Relaxed structures: Al2SiO5

In Al2SiO5, one Al atom in 8 (6-fold site) was replaced by Cr, Mn or Pt. All runs used one cell of 32 atoms, in which the atoms and the lattice relaxed.

Cr substituting for Al (6-fold site) in Al2SiO5 (Pnma), 1 in 8, spin-polarized, relaxed in HSE06:
32
Lattice="0.0003 5.7991 0.0014 -0.0107 0.0018 7.5228 7.7121 0.0005 -0.011" pbc="T T T"
Cr 0 0 0
Al 0 2.9 0.001
O 3.841 4.345 0.167
O 5.975 2.988 0.951
O 5.956 5.72 0.962
O 0.525 1.515 1.104
Al 5.035 1.46 1.074
O 0.721 4.3 1.063
Si 5.07 4.346 1.155
Si 1.227 4.344 2.619
O 4.34 1.449 2.677
Al 1.197 1.457 2.713
O 4.533 4.352 2.701
O 2.117 5.714 2.825
O 2.128 2.988 2.856
O 7.688 4.356 3.568
Al 3.851 0.001 3.756
Al 3.851 2.901 3.757
O 0.014 1.446 3.945
O 5.585 0.087 4.688
O 5.574 2.814 4.658
O 3.168 1.449 4.812
Al 6.505 4.344 4.8
O 3.362 4.352 4.836
Si 6.474 1.457 4.894
Si 2.631 1.455 6.359
Al 2.667 4.342 6.439
O 7.176 4.286 6.409
O 6.981 1.501 6.451
O 1.746 0.081 6.551
O 1.727 2.814 6.562
O 3.861 1.456 7.346

Cr substituting for Al (6-fold site) in Al2SiO5 (Pnma), 1 in 8, spin-polarized, relaxed in PBEsol:
32
Lattice="0 5.8207 0.0018 -0.009 0.0024 7.5302 7.7074 0 -0.0093" pbc="T T T"
Cr 0 0 0
Al 0 2.91 0.001
O 3.828 4.361 0.184
O 5.989 3 0.961
O 0.74 4.319 1.041
O 5.971 5.74 0.973
O 0.532 1.516 1.104
Al 5.045 1.465 1.069
Si 5.076 4.362 1.163
Si 1.231 4.362 2.612
Al 1.207 1.46 2.72
O 4.346 1.455 2.678
O 4.549 4.368 2.722
O 2.139 3 2.846
O 2.131 5.734 2.819
O 7.67 4.373 3.553
Al 3.849 0.001 3.76
Al 3.849 2.912 3.761
O 0.029 1.45 3.97
O 5.567 0.089 4.704
O 5.56 2.823 4.676
O 3.149 1.455 4.801
O 3.352 4.368 4.844
Al 6.492 4.363 4.802
Si 6.467 1.461 4.911
Si 2.622 1.461 6.36
O 7.167 4.307 6.419
O 1.728 0.083 6.55
O 6.959 1.504 6.482
Al 2.653 4.359 6.454
O 1.709 2.824 6.561
O 3.87 1.462 7.339

Cr substituting for Al (6-fold site) in Al2SiO5 (Pnma), 1 in 8, spin-polarized, relaxed in r2SCAN:
32
Lattice="0.0001 5.8047 0.0008 -0.0118 0.0011 7.5235 7.7008 0.0002 -0.0121" pbc="T T T"
Cr 0 0 0
Al 0 2.902 0
O 3.829 4.348 0.175
O 5.973 2.992 0.954
O 5.95 5.725 0.968
O 0.531 1.519 1.107
Al 5.032 1.462 1.071
O 0.73 4.301 1.055
Si 5.065 4.35 1.159
Si 1.227 4.348 2.615
Al 1.201 1.457 2.717
O 4.336 1.451 2.674
O 4.532 4.356 2.707
O 2.119 5.717 2.822
O 2.129 2.992 2.854
O 7.669 4.36 3.556
Al 3.845 0.001 3.756
Al 3.845 2.903 3.756
O 0.02 1.446 3.956
O 5.57 0.089 4.69
O 5.56 2.814 4.658
O 3.157 1.45 4.805
Al 6.488 4.349 4.795
O 3.353 4.355 4.838
Si 6.462 1.458 4.897
Si 2.624 1.456 6.354
Al 2.657 4.344 6.441
O 7.158 4.287 6.405
O 1.739 0.081 6.544
O 6.959 1.505 6.457
O 1.716 2.814 6.558
O 3.86 1.458 7.337

Cr substituting for Al (6-fold site) in Al2SiO5 (Pnma), 1 in 8, spin-polarized, relaxed in r2SCAN+rVV10:
32
Lattice="-0.0001 5.8012 0.0008 -0.0125 0.001 7.5063 7.6738 -0.0001 -0.0128" pbc="T T T"
Cr 0 0 0
Al 0 2.901 0
O 3.811 4.345 0.182
O 5.96 2.991 0.957
O 0.737 4.298 1.044
O 5.936 5.721 0.971
O 0.534 1.517 1.105
Al 5.02 1.461 1.066
Si 5.051 4.347 1.16
Si 1.226 4.345 2.604
O 4.325 1.45 2.666
Al 1.202 1.456 2.714
O 4.524 4.353 2.708
O 2.127 2.99 2.843
O 2.118 5.713 2.811
O 7.636 4.358 3.539
Al 3.831 0 3.747
Al 3.831 2.901 3.747
O 0.025 1.444 3.955
O 5.543 0.089 4.683
O 5.534 2.812 4.651
O 3.137 1.449 4.786
Al 6.459 4.347 4.781
O 3.336 4.352 4.829
Si 6.435 1.457 4.89
Si 2.61 1.455 6.335
O 6.925 1.504 6.45
Al 2.641 4.341 6.429
O 7.127 4.285 6.389
O 1.726 0.081 6.523
O 1.702 2.811 6.538
O 3.851 1.458 7.312

Mn substituting for Al (6-fold site) in Al2SiO5 (Pnma), 1 in 8, spin-polarized, relaxed in HSE06:
32
Lattice="-0.0032 5.7765 -0.0245 -0.0538 -0.0319 7.5372 7.8019 -0.0042 -0.0551" pbc="T T T"
Mn 0 0 0
Al -0.002 2.888 -0.012
O 3.881 4.303 0.125
O 6.033 2.966 0.912
O 5.955 5.697 0.957
Al 5.061 1.448 1.06
O 0.521 1.46 1.073
O 0.696 4.258 1.071
Si 5.103 4.318 1.121
Si 1.215 4.301 2.624
Al 1.184 1.421 2.709
O 4.351 1.431 2.658
O 4.54 4.303 2.663
O 2.113 2.944 2.844
O 2.109 5.67 2.808
O -0.02 4.321 3.609
Al 3.874 -0.018 3.741
Al 3.872 2.87 3.729
O 7.765 1.419 3.849
O 5.635 0.071 4.649
O 5.631 2.797 4.614
Al 6.561 4.32 4.748
O 3.204 1.437 4.794
Si 6.53 1.44 4.833
O 3.394 4.309 4.8
Si 2.642 1.422 6.336
O 7.048 1.483 6.386
Al 2.684 4.292 6.397
O 7.224 4.28 6.384
O 1.79 0.043 6.501
O 1.712 2.774 6.545
O 3.864 1.438 7.333

Mn substituting for Al (6-fold site) in Al2SiO5 (Pnma), 1 in 8, spin-polarized, relaxed in PBEsol:
32
Lattice="-0.0053 5.798 -0.028 -0.0497 -0.0364 7.5495 7.7921 -0.007 -0.051" pbc="T T T"
Mn 0 0 0
Al -0.003 2.899 -0.014
O 3.865 4.316 0.139
O 6.044 2.975 0.919
O 5.968 5.716 0.963
O 0.527 1.458 1.072
Al 5.067 1.451 1.057
O 0.711 4.27 1.056
Si 5.106 4.332 1.127
Si 1.219 4.313 2.619
Al 1.195 1.419 2.715
O 4.356 1.433 2.662
O 4.555 4.316 2.682
O 2.126 2.951 2.836
O 2.124 5.685 2.801
O -0.028 4.336 3.602
Al 3.871 -0.022 3.749
Al 3.869 2.877 3.735
O -0.027 1.426 3.92
O 5.611 2.804 4.634
O 5.613 0.069 4.67
O 3.182 1.439 4.789
O 3.381 4.322 4.809
Al 6.542 4.335 4.755
Si 6.518 1.442 4.852
Si 2.632 1.422 6.343
O 7.026 1.484 6.415
Al 2.67 4.304 6.414
O 7.21 4.297 6.399
O 1.769 0.039 6.508
O 1.694 2.78 6.552
O 3.872 1.438 7.332

Mn substituting for Al (6-fold site) in Al2SiO5 (Pnma), 1 in 8, spin-polarized, relaxed in r2SCAN:
32
Lattice="-0.0066 5.7858 -0.0292 -0.0481 -0.038 7.5381 7.7771 -0.0087 -0.0494" pbc="T T T"
Mn 0 0 0
Al -0.003 2.893 -0.015
O 3.863 4.309 0.13
O 6.021 2.968 0.917
O 5.946 5.701 0.957
Al 5.053 1.446 1.059
O 0.527 1.461 1.073
O 0.706 4.25 1.066
Si 5.09 4.321 1.124
Si 1.215 4.3 2.619
Al 1.19 1.415 2.71
O 4.345 1.428 2.657
O 4.534 4.306 2.667
O 2.116 2.943 2.843
O 2.11 5.672 2.802
O -0.024 4.325 3.602
Al 3.864 -0.023 3.744
Al 3.861 2.87 3.73
O 7.746 1.414 3.858
O 5.606 2.796 4.616
O 5.612 0.068 4.658
Al 6.533 4.324 4.75
O 3.188 1.433 4.792
Si 6.507 1.439 4.841
O 3.377 4.312 4.802
Si 2.632 1.418 6.336
O 7.016 1.489 6.393
Al 2.67 4.293 6.4
O 7.196 4.278 6.386
O 1.776 0.038 6.502
O 1.702 2.771 6.543
O 3.86 1.43 7.33

Mn substituting for Al (6-fold site) in Al2SiO5 (Pnma), 1 in 8, spin-polarized, relaxed in r2SCAN+rVV10:
32
Lattice="-0.0079 5.7838 -0.03 -0.0468 -0.039 7.5213 7.7453 -0.0105 -0.0481" pbc="T T T"
Mn 0 0 0
Al -0.004 2.892 -0.015
O 3.843 4.307 0.135
O 6.004 2.966 0.92
O 5.93 5.698 0.959
Al 5.039 1.445 1.055
O 0.53 1.46 1.071
O 0.713 4.245 1.057
Si 5.074 4.319 1.125
Si 1.214 4.297 2.609
Al 1.192 1.413 2.705
O 4.333 1.426 2.651
O 4.524 4.304 2.668
O 2.116 2.941 2.833
O 2.109 5.667 2.789
O -0.028 4.324 3.588
Al 3.849 -0.025 3.737
Al 3.845 2.867 3.722
O -0.027 1.421 3.903
O 5.575 2.794 4.61
O 5.582 0.067 4.654
Al 6.499 4.321 4.738
O 3.166 1.43 4.775
Si 6.476 1.438 4.834
O 3.358 4.309 4.793
Si 2.617 1.415 6.318
O 6.977 1.489 6.386
Al 2.652 4.29 6.389
O 7.16 4.274 6.373
O 1.76 0.036 6.485
O 1.687 2.768 6.524
O 3.848 1.427 7.308

Pt substituting for Al (6-fold site) in Al2SiO5 (Pnma), 1 in 8, spin-polarized, relaxed in HSE06:
32
Lattice="0.0031 5.8215 -0.0033 -0.1161 -0.0043 7.57 7.8537 0.0041 -0.1189" pbc="T T T"
Pt 0 0 0
Al 0.002 2.911 -0.002
O 3.892 4.331 0.125
O 6.045 3.013 0.917
O 5.924 5.762 1.021
Al 5.065 1.491 1.054
O 0.539 1.572 1.125
O 0.731 4.266 1.071
Si 5.105 4.361 1.13
O 4.314 1.465 2.635
O 4.523 4.349 2.668
Si 1.195 4.356 2.653
Al 1.174 1.461 2.764
O 2.078 5.73 2.843
O 2.085 3.001 2.898
O 7.778 4.382 3.472
Al 3.869 0 3.726
Al 3.87 2.911 3.724
O -0.037 1.439 3.976
O 5.656 2.82 4.55
O 5.662 0.091 4.604
Al 6.567 4.36 4.684
O 3.217 1.472 4.78
Si 6.546 1.465 4.795
O 3.427 4.356 4.813
Si 2.635 1.461 6.317
O 7.202 4.25 6.323
O 1.817 0.059 6.427
O 7.009 1.555 6.377
Al 2.676 4.331 6.394
O 1.696 2.808 6.531
O 3.849 1.491 7.323

Pt substituting for Al (6-fold site) in Al2SiO5 (Pnma), 1 in 8, spin-polarized, relaxed in PBEsol:
32
Lattice="-0.0012 5.8471 -0.0009 -0.1192 -0.0011 7.5798 7.8397 -0.0017 -0.1224" pbc="T T T"
Pt 0 0 0
Al -0.001 2.924 0
O 3.873 4.345 0.14
O 6.055 3.03 0.923
Al 5.067 1.501 1.048
O 0.76 4.281 1.049
O 5.927 5.791 1.037
O 0.545 1.578 1.13
Si 5.104 4.38 1.137
O 4.309 1.473 2.634
Si 1.192 4.376 2.647
O 4.531 4.367 2.687
Al 1.181 1.464 2.776
O 2.086 5.752 2.842
O 2.088 3.016 2.895
O 7.742 4.4 3.449
Al 3.86 -0.001 3.729
Al 3.86 2.922 3.728
O -0.022 1.444 4.008
O 5.634 0.092 4.615
O 5.631 2.829 4.561
Al 6.538 4.38 4.68
O 3.188 1.477 4.769
Si 6.527 1.469 4.81
O 3.411 4.371 4.823
Si 2.615 1.464 6.319
O 7.175 4.266 6.326
O 1.792 0.053 6.419
O 6.959 1.563 6.408
Al 2.652 4.343 6.409
O 1.665 2.815 6.534
O 3.847 1.5 7.316

Pt substituting for Al (6-fold site) in Al2SiO5 (Pnma), 1 in 8, spin-polarized, relaxed in r2SCAN:
32
Lattice="0.0005 5.8321 -0.003 -0.122 -0.0039 7.5715 7.8344 0.0006 -0.1252" pbc="T T T"
Pt 0 0 0
Al 0 2.916 -0.001
O 3.874 4.336 0.131
O 6.038 3.021 0.918
Al 5.057 1.495 1.049
O 5.909 5.774 1.032
O 0.544 1.581 1.132
O 0.746 4.264 1.062
Si 5.094 4.368 1.133
O 4.3 1.468 2.628
Si 1.19 4.362 2.649
O 4.514 4.355 2.672
Al 1.175 1.462 2.771
O 2.075 5.737 2.842
O 2.08 3.007 2.901
O 7.744 4.389 3.451
Al 3.856 -0.002 3.723
Al 3.856 2.914 3.722
O -0.031 1.44 3.992
O 5.633 2.821 4.542
O 5.638 0.092 4.601
Al 6.537 4.367 4.672
O 3.199 1.474 4.772
Si 6.523 1.467 4.794
O 3.412 4.361 4.815
Si 2.619 1.461 6.31
O 7.169 4.248 6.312
O 1.804 0.055 6.411
O 6.967 1.564 6.381
Al 2.656 4.334 6.394
O 1.675 2.807 6.526
O 3.839 1.492 7.313

Pt substituting for Al (6-fold site) in Al2SiO5 (Pnma), 1 in 8, spin-polarized, relaxed in r2SCAN+rVV10:
32
Lattice="-0.0012 5.8296 -0.0022 -0.1232 -0.0028 7.5528 7.7993 -0.0016 -0.1268" pbc="T T T"
Pt 0 0 0
Al -0.001 2.915 -0.001
O 3.85 4.332 0.139
O 6.021 3.022 0.917
Al 5.04 1.496 1.043
O 0.755 4.262 1.05
O 5.889 5.773 1.036
O 0.547 1.579 1.131
Si 5.076 4.367 1.134
O 4.283 1.468 2.618
Si 1.186 4.36 2.637
O 4.502 4.353 2.673
Al 1.177 1.46 2.769
O 2.071 5.733 2.831
O 2.075 3.008 2.891
O 7.699 4.386 3.43
Al 3.838 -0.002 3.713
Al 3.837 2.913 3.712
O -0.024 1.439 3.994
O 5.6 2.818 4.533
O 5.604 0.093 4.593
Al 6.498 4.365 4.655
O 3.172 1.472 4.751
Si 6.489 1.465 4.787
O 3.392 4.357 4.806
Si 2.599 1.458 6.29
O 7.128 4.246 6.293
O 1.786 0.053 6.388
O 6.92 1.564 6.374
Al 2.635 4.329 6.381
O 1.654 2.803 6.507
O 3.825 1.493 7.285
